Monoclinic Sn6S2OTe3 from first principles

Sn6S2OTe3 was modelled from Sn6S2SeTe3 (C2/m) by replacing Se by O.

VASP relaxed the cell in r2SCAN, with PBE PAW potentials (O, S, Sn_d, Te), a 520 eV cutoff, Gaussian smearing of 0.02 eV. A copy was also relaxed with PBEsol (VASP) and the machine-learned potential PET-MAD-S 1.6.

Computing times, on virtual CPUs of a shared Intel Xeon server
Method | k-points | One run
r2SCAN (VASP) | 4×4×4 | not given
r2SCAN (GPAW) | 4×4×4 | 7 min on 8 CPUs
PBEsol (VASP) | 4×4×4 | not given
HSE06 (VASP) | 2×2×2 | not given
PET-MAD-S 1.6 | n/a | under 1 s on 1 CPU
One run is the wall time to compute the 12-atom cell from scratch, at fixed geometry with those k-points, plus any analysis of its bands, orbitals and charges, which differs between methods. Semilocal runs correct the energies, forces and stresses of HSE06 (VASP) for a coarse k-mesh, and a single run's time leaves them out.

The formation energy's elemental references include the S8 molecule.

The crystal is monoclinic (C2/m). Its primitive cell in extended XYZ format, in Å:
12
Lattice="3.6587 -6.3775 -0.0229 3.6587 6.3775 -0.0229 -2.4845 0 6.7915" pbc="T T T"
S 2.416 -4.368 3.373
S 2.416 4.368 3.373
O 2.416 0 3.373
Sn 0.108 0 4.857
Sn 4.724 0 1.889
Sn 3.505 -1.95 4.757
Sn 1.328 1.95 1.989
Sn 1.328 -1.95 1.989
Sn 3.505 1.95 4.757
Te 0 0 0
Te 3.659 -2.29 -0.023
Te 3.659 2.29 -0.023

Sn has 1 O at 2.63 to 2.74, 2 S at 2.83 to 2.99 and 3 Te at 3.09 to 3.24 Å.

Formation energy (eV/atom): r2SCAN gives −0.321, PBEsol gives −0.394
Volume per atom (Å³): r2SCAN gives 26.35, PBEsol gives 25.36, PET-MAD-S 1.6 gives 26.61

It has no band gap in r2SCAN. It has none in HSE06 either.

At 0 K, PET-MAD-S 1.6 finds it unstable, with imaginary vibration at the zone centre (down to 234i cm⁻¹).